Relaxed structures from a DFT study of Si (Fd-3m)

They can include metastable forms, forms that only their symmetry keeps from distorting, and reference structures, such as a clean host or a free molecule. Many lattices were held, and may come from another functional.

The perfect crystal (Si), relaxed in PBEsol with the lattice free:
{"group": "Fd-3m", "origin": 2, "cell": {"a": 5.436}, "sites": [["Si", "8a", 0.125, 0.125, 0.125]]}
